Relaxed structures: LiSO3F

Biaxial strain was applied to LiSO3F in the (001) plane. Positive strain is tensile. The atoms and the rest of the lattice relaxed, so that the only stress is the imposed one.

LiSO3F (C2/m), relaxed in r2SCAN+D3(BJ):
{"group": "C2/m", "cell": {"a": 8.444, "b": 7.474, "c": 4.683, "beta": 92.3}, "sites": [["F", "4i", 0.2173, 0.5, 0.3741], ["Li", "4g", 0, 0.1926, 0], ["O", "4i", 0.1255, 0, 0.1954], ["O", "8j", 0.1265, 0.3365, 0.7665], ["S", "4i", 0.2083, 0.5, 0.7086]]}

LiSO3F (C2/m), relaxed in HSE06+D3(BJ):
{"group": "C2/m", "cell": {"a": 8.404, "b": 7.483, "c": 4.797, "beta": 91.61}, "sites": [["F", "4i", 0.2226, 0.5, 0.3939], ["Li", "4g", 0, 0.1921, 0], ["O", "4i", 0.1268, 0, 0.1851], ["O", "8j", 0.1257, 0.3377, 0.7715], ["S", "4i", 0.2085, 0.5, 0.7163]]}

LiSO3F (C2/m), -1.5% biaxial strain in the (001) plane, relaxed in r2SCAN+D3(BJ):
{"group": "C2/m", "cell": {"a": 8.315, "b": 7.363, "c": 4.727, "beta": 92.19}, "sites": [["F", "4i", 0.2169, 0.5, 0.372], ["Li", "4g", 0, 0.1925, 0], ["O", "4i", 0.1227, 0, 0.2026], ["O", "8j", 0.1256, 0.3342, 0.7617], ["S", "4i", 0.2086, 0.5, 0.7032]]}

LiSO3F (C2/m), -1.5% biaxial strain in the (001) plane, relaxed in rVV10:
{"group": "C2/m", "cell": {"a": 8.356, "b": 7.43, "c": 4.8, "beta": 91.98}, "sites": [["F", "4i", 0.2191, 0.5, 0.3702], ["Li", "4g", 0, 0.193, 0], ["O", "4i", 0.1215, 0, 0.2], ["O", "8j", 0.1247, 0.3332, 0.761], ["S", "4i", 0.2085, 0.5, 0.7052]]}

LiSO3F (C2/m), -1.5% biaxial strain in the (001) plane, relaxed in HSE06+D3(BJ):
{"group": "C2/m", "cell": {"a": 8.274, "b": 7.373, "c": 4.872, "beta": 91.5}, "sites": [["F", "4i", 0.2229, 0.5, 0.3955], ["Li", "4g", 0, 0.1919, 0], ["O", "4i", 0.1247, 0, 0.1898], ["O", "8j", 0.1242, 0.3353, 0.7673], ["S", "4i", 0.2084, 0.5, 0.7126]]}

LiSO3F (C2/m), -0.75% biaxial strain in the (001) plane, relaxed in r2SCAN+D3(BJ):
{"group": "C2/m", "cell": {"a": 8.378, "b": 7.419, "c": 4.703, "beta": 92.23}, "sites": [["F", "4i", 0.2172, 0.5, 0.3727], ["Li", "4g", 0, 0.1925, 0], ["O", "4i", 0.1241, 0, 0.1992], ["O", "8j", 0.1261, 0.3354, 0.7639], ["S", "4i", 0.2085, 0.5, 0.7057]]}

LiSO3F (C2/m), -0.75% biaxial strain in the (001) plane, relaxed in rVV10:
{"group": "C2/m", "cell": {"a": 8.419, "b": 7.486, "c": 4.772, "beta": 92.0}, "sites": [["F", "4i", 0.2194, 0.5, 0.3705], ["Li", "4g", 0, 0.1929, 0], ["O", "4i", 0.1228, 0, 0.1969], ["O", "8j", 0.1252, 0.3344, 0.7632], ["S", "4i", 0.2085, 0.5, 0.7075]]}

LiSO3F (C2/m), -0.75% biaxial strain in the (001) plane, relaxed in HSE06+D3(BJ):
{"group": "C2/m", "cell": {"a": 8.337, "b": 7.429, "c": 4.831, "beta": 91.52}, "sites": [["F", "4i", 0.2228, 0.5, 0.3942], ["Li", "4g", 0, 0.192, 0], ["O", "4i", 0.1256, 0, 0.1877], ["O", "8j", 0.125, 0.3365, 0.7692], ["S", "4i", 0.2085, 0.5, 0.7141]]}

LiSO3F (C2/m), +0.75% biaxial strain in the (001) plane, relaxed in r2SCAN+D3(BJ):
{"group": "C2/m", "cell": {"a": 8.505, "b": 7.531, "c": 4.666, "beta": 92.4}, "sites": [["F", "4i", 0.2172, 0.5, 0.376], ["Li", "4g", 0, 0.1926, 0], ["O", "4i", 0.1268, 0, 0.1914], ["O", "8j", 0.1268, 0.3377, 0.7694], ["S", "4i", 0.2081, 0.5, 0.7117]]}

LiSO3F (C2/m), +0.75% biaxial strain in the (001) plane, relaxed in rVV10:
{"group": "C2/m", "cell": {"a": 8.547, "b": 7.599, "c": 4.731, "beta": 92.15}, "sites": [["F", "4i", 0.2196, 0.5, 0.3731], ["Li", "4g", 0, 0.193, 0], ["O", "4i", 0.1254, 0, 0.1894], ["O", "8j", 0.1261, 0.3367, 0.7685], ["S", "4i", 0.2082, 0.5, 0.7133]]}

LiSO3F (C2/m), +0.75% biaxial strain in the (001) plane, relaxed in HSE06+D3(BJ):
{"group": "C2/m", "cell": {"a": 8.463, "b": 7.541, "c": 4.77, "beta": 91.66}, "sites": [["F", "4i", 0.2226, 0.5, 0.3944], ["Li", "4g", 0, 0.1922, 0], ["O", "4i", 0.1278, 0, 0.1821], ["O", "8j", 0.1263, 0.3388, 0.774], ["S", "4i", 0.2086, 0.5, 0.7187]]}

LiSO3F (C2/m), +1.5% biaxial strain in the (001) plane, relaxed in r2SCAN+D3(BJ):
{"group": "C2/m", "cell": {"a": 8.568, "b": 7.587, "c": 4.653, "beta": 92.54}, "sites": [["F", "4i", 0.217, 0.5, 0.3785], ["Li", "4g", 0, 0.1928, 0], ["O", "4i", 0.1282, 0, 0.1871], ["O", "8j", 0.1271, 0.3389, 0.7726], ["S", "4i", 0.2078, 0.5, 0.7152]]}

LiSO3F (C2/m), +1.5% biaxial strain in the (001) plane, relaxed in rVV10:
{"group": "C2/m", "cell": {"a": 8.61, "b": 7.656, "c": 4.716, "beta": 92.27}, "sites": [["F", "4i", 0.2194, 0.5, 0.3754], ["Li", "4g", 0, 0.1931, 0], ["O", "4i", 0.1267, 0, 0.1853], ["O", "8j", 0.1265, 0.3379, 0.7716], ["S", "4i", 0.208, 0.5, 0.7167]]}

LiSO3F (C2/m), +1.5% biaxial strain in the (001) plane, relaxed in HSE06+D3(BJ):
{"group": "C2/m", "cell": {"a": 8.526, "b": 7.597, "c": 4.748, "beta": 91.76}, "sites": [["F", "4i", 0.2223, 0.5, 0.3956], ["Li", "4g", 0, 0.1924, 0], ["O", "4i", 0.1289, 0, 0.1788], ["O", "8j", 0.1268, 0.34, 0.7769], ["S", "4i", 0.2085, 0.5, 0.7216]]}

LiSO3F (C2/m), +1.5% biaxial strain in the (001) plane, other dimensions held, relaxed in r2SCAN+D3(BJ):
{"group": "C2/m", "cell": {"a": 8.568, "b": 7.587, "c": 4.682, "beta": 92.31}, "sites": [["F", "4i", 0.2182, 0.5, 0.3821], ["Li", "4g", 0, 0.1926, 0], ["O", "4i", 0.1282, 0, 0.1857], ["O", "8j", 0.1272, 0.3389, 0.7736], ["S", "4i", 0.2081, 0.5, 0.7168]]}

LiSO3F (C2/m), +1.5% biaxial strain in the (001) plane, other dimensions held, relaxed in rVV10:
{"group": "C2/m", "cell": {"a": 8.61, "b": 7.656, "c": 4.749, "beta": 92.08}, "sites": [["F", "4i", 0.2206, 0.5, 0.3796], ["Li", "4g", 0, 0.1929, 0], ["O", "4i", 0.1268, 0, 0.1834], ["O", "8j", 0.1265, 0.3379, 0.7727], ["S", "4i", 0.2082, 0.5, 0.7184]]}

LiSO3F (C2/m), +1.5% biaxial strain in the (001) plane, other dimensions held, relaxed in HSE06+D3(BJ):
{"group": "C2/m", "cell": {"a": 8.526, "b": 7.597, "c": 4.796, "beta": 91.6}, "sites": [["F", "4i", 0.2236, 0.5, 0.4015], ["Li", "4g", 0, 0.1923, 0], ["O", "4i", 0.1292, 0, 0.1761], ["O", "8j", 0.1267, 0.34, 0.7782], ["S", "4i", 0.2086, 0.5, 0.724]]}
